TiVCoAl (F-43m)

The starting structure is a calculated one from the Open Quantum Materials Database.

Method
The geometry is from r2SCAN (our DFT code, 500 eV cutoff) under symmetry constraints. Single-point runs followed with LDA (Quantum ESPRESSO). Values from PBEsol (our DFT code) and the machine-learned potential MACE-MPA-0+D3(BJ) follow a separate relaxation.

Computing times, on virtual CPUs of a shared AMD EPYC server
Method | k-points | One run
r2SCAN (our DFT code) | 8×8×8 | 37 s on 1 CPU
r2SCAN (VASP) | 8×8×8 | not given
PBEsol (our DFT code) | 8×8×8 | 19 s on 1 CPU
LDA (Quantum ESPRESSO) | 8×8×8 | not given
r2SCAN+rVV10 (our DFT code) | 8×8×8 | 27 s on 1 CPU
TASK (VASP) | 8×8×8 | not given
HSE06 (VASP) | 4×4×4 | not given
MACE-MPA-0+D3(BJ) | n/a | under 1 s on 1 CPU
PBEsol+DMFT (w2dynamics) | 10×10×10 | not given
One run is the wall time to compute the 4-atom cell from scratch, at fixed geometry with those k-points, plus any analysis of its bands, orbitals and charges, which differs between methods. DMFT's k-points and times are for primitive cells, which can have fewer atoms, and one run covers its bands and all the iterations of its loop.

Bulk TiVCoAl was computed with parallel spins. At its relaxed geometry under PBEsol, the lower of two antiparallel starts ends about 75 meV per magnetic atom higher, and no other order was tried.

Structure
data_TiVCoAl
_symmetry_space_group_name_H-M 'F-43m'
_symmetry_Int_Tables_number 216
_cell_length_a 6.008
_cell_length_b 6.008
_cell_length_c 6.008
_cell_angle_alpha 90
_cell_angle_beta 90
_cell_angle_gamma 90
loop_
_atom_site_label
_atom_site_fract_x
_atom_site_fract_y
_atom_site_fract_z
Al1 0 0 0.5
Ti1 0 0 0
V1 0.25 0.25 0.25
Co1 0.25 0.25 0.75

Properties
Property | r2SCAN | PBEsol | MACE-MPA-0+D3(BJ) | LDA
Band gap (eV) | 0.73 | 0.10 | n/a | 0.00
Formation energy (eV/atom) | −0.427 | −0.318 | −0.312 | n/a
Spin moment per atom (μB) | 0.75 | 0.75 | n/a | 0.75
Volume per atom (Å³) | 13.55 | 13.26 | 12.81 | n/a
Bulk modulus (GPa) | n/a | 165 | 187 | n/a
Harmonic-mean hole mass (m_e) | 0.63 | n/a | n/a | n/a

In r2SCAN the valence edge is mainly Ti d, V d and Co d; the conduction edge is mainly Ti d and V d. The hybrid HSE06 in our DFT code has no result, as its electronic state failed the program's own checks. The hybrid HISS in our DFT code has no result, as its electronic state failed the program's own checks. Dynamical mean-field theory (PBEsol+DMFT in w2dynamics; U = 7.3 eV and J = 0.88 eV on Co d; U = 3.7 eV and J = 0.57 eV on Ti d; U = 4.9 eV and J = 0.64 eV on V d) describes the paramagnet at 600 K. Such results depend on U and J, and a gap is typically 0.6 eV off. The paramagnet is an insulator, whose states are 85% Ti and V and Co d just below the gap and 91% just above. It has a gap of about 0.5 eV and unscreened d moments of up to 2.5 μB.

Stability
At 0 K, PBEsol finds no imaginary vibration at the zone centre.